Relaxed structures: SrCa4O5

In SrCa4O5, one O atom in 15 (next to 4 Ca and 2 Sr) was replaced by P or S. All runs used one cell of 30 atoms, in which the atoms and the lattice relaxed.

SrCa4O5 (C2/m), relaxed in PBEsol:
{"group": "C2/m", "cell": {"a": 11.359, "b": 3.42, "c": 8.399, "beta": 119.49}, "sites": [["Ca", "4i", 0.1011, 0.5, 0.4047], ["Ca", "4i", 0.1979, 0, 0.7962], ["O", "2c", 0, 0, 0.5], ["O", "4i", 0.1049, 0.5, 0.8928], ["O", "4i", 0.2039, 0, 0.3082], ["Sr", "2a", 0, 0, 0]]}

P substituting for O (next to 4 Ca and 2 Sr) in SrCa4O5 (C2/m), 1 in 15, spin-polarized, relaxed in HSE06:
30
Lattice="5.8073 -5.2269 -0.012 5.8073 5.2269 -0.012 -4.2432 0 7.5394" pbc="T T T"
Sr 0.064 0 0.029
O 4.134 -3.471 0.809
P 4.108 0 0.759
O 4.134 3.471 0.809
Ca 8.459 0 1.492
Ca 2.542 -1.884 1.716
Ca 2.542 1.884 1.716
O 6.87 -1.739 2.328
O 6.87 1.739 2.328
O 0.98 0 2.376
Ca 5.241 -3.463 3.022
Ca 5.241 3.463 3.022
Ca 5.345 0 3.197
O 9.454 0 3.669
O 3.669 -1.774 3.809
O 3.669 1.774 3.809
Ca 2.099 -3.495 4.494
Ca 2.1 0 4.487
Ca 2.099 3.495 4.494
O 0.513 -1.78 5.158
O 0.513 1.78 5.158
O 6.344 0 5.264
Ca -1.145 0 5.786
Ca 4.754 -1.775 6.009
Ca 4.754 1.775 6.009
O 3.21 -3.497 6.602
O 3.21 3.497 6.602
O 3.282 0 6.703
Sr 1.697 -1.843 7.424
Sr 1.697 1.843 7.424

P substituting for O (next to 4 Ca and 2 Sr) in SrCa4O5 (C2/m), 1 in 15, spin-polarized, relaxed in PBEsol:
30
Lattice="5.7534 -5.2023 -0.0146 5.7534 5.2023 -0.0146 -4.2074 0 7.4806" pbc="T T T"
Sr 0.068 0 0.038
O 4.093 -3.476 0.799
P 4.055 0 0.752
O 4.093 3.476 0.799
Ca 8.369 0 1.473
Ca 2.526 -1.89 1.684
Ca 2.526 1.89 1.684
O 6.795 -1.72 2.303
O 6.795 1.72 2.303
O 0.98 0 2.356
Ca 5.193 -3.444 2.989
Ca 5.193 3.444 2.989
Ca 5.279 0 3.168
O 9.362 0 3.637
O 3.632 -1.772 3.784
O 3.632 1.772 3.784
Ca 2.085 0 4.443
Ca 2.08 -3.481 4.457
Ca 2.08 3.481 4.457
O 0.507 -1.773 5.11
O 0.507 1.773 5.11
O 6.285 0 5.22
Ca -1.116 0 5.733
Ca 4.709 -1.763 5.962
Ca 4.709 1.763 5.962
O 3.192 -3.483 6.574
O 3.239 0 6.646
O 3.192 3.483 6.574
Sr 1.663 -1.834 7.361
Sr 1.663 1.834 7.361

P substituting for O (next to 4 Ca and 2 Sr) in SrCa4O5 (C2/m), 1 in 15, spin-polarized, relaxed in r2SCAN:
30
Lattice="5.803 -5.2248 -0.012 5.803 5.2248 -0.012 -4.2401 0 7.5367" pbc="T T T"
Sr 0.067 0 0.031
O 4.126 -3.472 0.809
P 4.1 0 0.76
O 4.126 3.472 0.809
Ca 8.447 0 1.49
Ca 2.539 -1.884 1.712
Ca 2.539 1.884 1.712
O 6.859 -1.735 2.33
O 6.859 1.735 2.33
O 0.978 0 2.38
Ca 5.235 -3.461 3.02
Ca 5.235 3.461 3.02
Ca 5.336 0 3.197
O 9.445 0 3.664
O 3.667 -1.774 3.809
O 3.667 1.774 3.809
Ca 2.099 -3.495 4.492
Ca 2.1 0 4.486
Ca 2.099 3.495 4.492
O 0.513 -1.78 5.153
O 0.513 1.78 5.153
O 6.342 0 5.264
Ca -1.137 0 5.781
Ca 4.753 -1.773 6.006
Ca 4.753 1.773 6.006
O 3.217 -3.497 6.599
O 3.217 3.497 6.599
O 3.282 0 6.699
Sr 1.694 -1.844 7.423
Sr 1.694 1.844 7.423

S substituting for O (next to 4 Ca and 2 Sr) in SrCa4O5 (C2/m), 1 in 15, relaxed in HSE06:
30
Lattice="5.7864 -5.244 -0.0094 5.7864 5.244 -0.0094 -4.2247 0 7.4751" pbc="T T T"
Sr 0.042 0 0.029
O 4.119 -3.519 0.798
S 4.096 0 0.782
O 4.119 3.519 0.798
Ca 8.428 0 1.485
Ca 2.561 -1.897 1.638
Ca 2.561 1.897 1.638
O 6.843 -1.737 2.306
O 1.005 0 2.339
O 6.843 1.737 2.306
Ca 5.233 -3.483 3.003
Ca 5.233 3.483 3.003
Ca 5.319 0 3.146
O 9.433 0 3.672
O 3.662 -1.778 3.768
O 3.662 1.778 3.768
Ca 2.1 0 4.436
Ca 2.1 -3.503 4.455
Ca 2.1 3.503 4.455
O 0.509 -1.775 5.131
O 0.509 1.775 5.131
O 6.315 0 5.206
Ca -1.13 0 5.789
Ca 4.729 -1.77 5.956
Ca 4.729 1.77 5.956
O 3.213 -3.509 6.589
O 3.213 3.509 6.589
O 3.243 0 6.651
Sr 1.661 -1.845 7.381
Sr 1.661 1.845 7.381

S substituting for O (next to 4 Ca and 2 Sr) in SrCa4O5 (C2/m), 1 in 15, relaxed in PBEsol:
30
Lattice="5.7459 -5.2076 -0.0093 5.7459 5.2076 -0.0093 -4.1951 0 7.4253" pbc="T T T"
Sr 0.046 0 0.029
O 4.087 -3.493 0.793
S 4.062 0 0.776
O 4.087 3.493 0.793
Ca 8.365 0 1.475
Ca 2.541 -1.883 1.628
Ca 2.541 1.883 1.628
O 6.788 -1.721 2.292
O 0.999 0 2.326
O 6.788 1.721 2.292
Ca 5.195 -3.458 2.982
Ca 5.195 3.458 2.982
Ca 5.277 0 3.124
O 9.366 0 3.642
O 3.636 -1.765 3.742
O 3.636 1.765 3.742
Ca 2.086 -3.481 4.426
Ca 2.086 0 4.41
Ca 2.086 3.481 4.426
O 0.507 -1.762 5.096
O 0.507 1.762 5.096
O 6.272 0 5.174
Ca -1.114 0 5.747
Ca 4.699 -1.758 5.917
Ca 4.699 1.758 5.917
O 3.198 -3.488 6.542
O 3.198 3.488 6.542
O 3.221 0 6.607
Sr 1.65 -1.832 7.335
Sr 1.65 1.832 7.335

S substituting for O (next to 4 Ca and 2 Sr) in SrCa4O5 (C2/m), 1 in 15, relaxed in r2SCAN:
30
Lattice="5.7837 -5.2413 -0.0092 5.7837 5.2413 -0.0092 -4.2224 0 7.474" pbc="T T T"
Sr 0.044 0 0.029
O 4.112 -3.517 0.8
S 4.09 0 0.782
O 4.112 3.517 0.8
Ca 8.42 0 1.485
Ca 2.557 -1.896 1.639
Ca 2.557 1.896 1.639
O 6.835 -1.733 2.309
O 1.005 0 2.342
O 6.835 1.733 2.309
Ca 5.228 -3.48 3.002
Ca 5.228 3.48 3.002
Ca 5.313 0 3.147
O 9.427 0 3.668
O 3.66 -1.776 3.768
O 3.66 1.776 3.768
Ca 2.1 0 4.438
Ca 2.1 -3.503 4.454
Ca 2.1 3.503 4.454
O 0.51 -1.774 5.128
O 0.51 1.774 5.128
O 6.314 0 5.207
Ca -1.123 0 5.784
Ca 4.729 -1.769 5.955
Ca 4.729 1.769 5.955
O 3.22 -3.51 6.584
O 3.246 0 6.649
O 3.22 3.51 6.584
Sr 1.662 -1.846 7.382
Sr 1.662 1.846 7.382
